Relaxed structures: CoFe

Films of CoFe with (010) faces were cut to different thicknesses. Each has the bulk's composition, and bare surfaces. Indices refer to the conventional cell of the ordered crystal (Cmme). On the cubic axes of the simpler crystal in which Fe and Co aren't told apart, (010) is of the type {110}. The in-plane lattice was held at the bulk's, and all atoms relaxed.

CoFe (Cmme), spin-polarized, relaxed in PBE (VASP):
{"group": "Cmme", "cell": {"a": 2.814, "b": 4.028, "c": 8.034}, "sites": [["Co", "4g", 0, 0.25, 0.1249], ["Fe", "4g", 0, 0.25, 0.6269]]}

The (010) surface of CoFe (Cmme), 4.0 Å film, spin-polarized, relaxed in PBE (VASP):
8
Lattice="8.0336 0 0 0 2.8143 0 0 0 15.0139" pbc="T T F"
Fe 2.984 0 6.513
Fe 5.05 1.407 6.513
Co 7.033 0 6.572
Co 1.001 1.407 6.572
Co 1.001 0 8.442
Co 7.033 1.407 8.442
Fe 5.05 0 8.501
Fe 2.984 1.407 8.501

The (010) surface of CoFe (Cmme), 6.0 Å film, spin-polarized, relaxed in PBE (VASP):
12
Lattice="8.0336 0 0 0 2.8143 0 0 0 17.0277" pbc="T T F"
Fe 2.981 0 6.485
Fe 5.053 1.407 6.485
Co 7.047 0 6.583
Co 0.986 1.407 6.583
Co 1.033 0 8.514
Fe 5.032 0 8.514
Fe 3.002 1.407 8.514
Co 7.001 1.407 8.514
Co 7.047 0 10.444
Co 0.986 1.407 10.444
Fe 2.981 0 10.543
Fe 5.053 1.407 10.543

The (010) surface of CoFe (Cmme), 8.1 Å film, spin-polarized, relaxed in PBE (VASP):
16
Lattice="8.0336 0 0 0 2.8143 0 0 0 19.0416" pbc="T T F"
Fe 2.983 0 6.477
Fe 5.051 1.407 6.477
Co 7.049 0 6.589
Co 0.984 1.407 6.589
Co 1.02 0 8.508
Fe 5.031 0 8.496
Fe 3.003 1.407 8.496
Co 7.013 1.407 8.508
Fe 3.003 0 10.545
Co 7.013 0 10.533
Co 1.02 1.407 10.533
Fe 5.031 1.407 10.545
Co 0.984 0 12.452
Co 7.049 1.407 12.452
Fe 5.051 0 12.564
Fe 2.983 1.407 12.564
